Crystal record: TiIr3 (I4/mmm)

TiIr3 was modelled from TiAl3 (I4/mmm) by replacing Al by Ir.

Method
The geometry is from PBEsol (our DFT code, 420 eV cutoff) under symmetry constraints. Values from PBE+SOC (VASP) follow a separate relaxation.

Computing times, on virtual CPUs of a shared Intel Xeon (Granite Rapids) server
Method | k-points | One run
PBEsol (our DFT code) | 10×10×10 | 28 s on 1 CPU
PBE+SOC (VASP) | 10×10×10 | not given
r2SCAN (our DFT code) | 10×10×10 | 44 s on 1 CPU
One run is the wall time to compute the 4-atom cell from scratch, at fixed geometry with those k-points, plus any analysis of its bands, orbitals and charges, which differs between methods.

The plasma energy is the unscreened one, from the bands' slopes on the Fermi surface, which was sampled on a fine grid of its own, and not on the k-mesh. It is not the plasmon's energy, which is shifted by transitions between bands. Among metals that have been measured, Drude fits to optical data mostly come within 10% of such values for simple and noble metals. They are up to about 40% lower for transition metals and their compounds, and lower still for strongly correlated ones. The mean over directions is a root mean square. Spin-orbit coupling can matter with Ir: in tests on metals with 5d elements, it lowered the plasma energy by 5% typically and 17% at most. The resistivity is only the part that phonons cause in a perfect, ordered crystal, by the Boltzmann equation with harmonic phonons and no thermal expansion. In tests, half of 39 compounds measured 1.2 to 2 times PBEsol's, in part from their defects. A third measured more, carbides often several times as much, and a few somewhat less. Spin-orbit coupling is left out, and can matter with Ir: in tests with Ta, W, Re, Ir and Pt, leaving it out put the resistivity 4 to 36% low. The mean over directions is the inverse of the mean conductivity, and is near a polycrystal's value.

Structure
The crystal is tetragonal (I4/mmm). Its primitive cell in extended XYZ format, in Å:
4
Lattice="-3.8357 0 0 0 3.8357 0 1.9179 -1.9179 -3.8472" pbc="T T T"
Ir -1.918 1.918 0
Ir -1.918 0 -1.924
Ir 0 1.918 -1.924
Ti 0 0 0

Properties
Property | PBEsol | PBE+SOC
Formation energy (eV/atom) | −0.599 | n/a
Volume per atom (Å³) | 14.15 | 14.66
Resistivity from phonons at 300 K (mean over directions), in μΩ cm | 20.3 | n/a
Drude plasma energy (mean over directions), in eV | 5.12 | n/a

It has no band gap in PBEsol, and the states at the Fermi level are mainly Ir d.

Stability
At 0 K, PBEsol finds no imaginary vibration in a supercell of 108 atoms.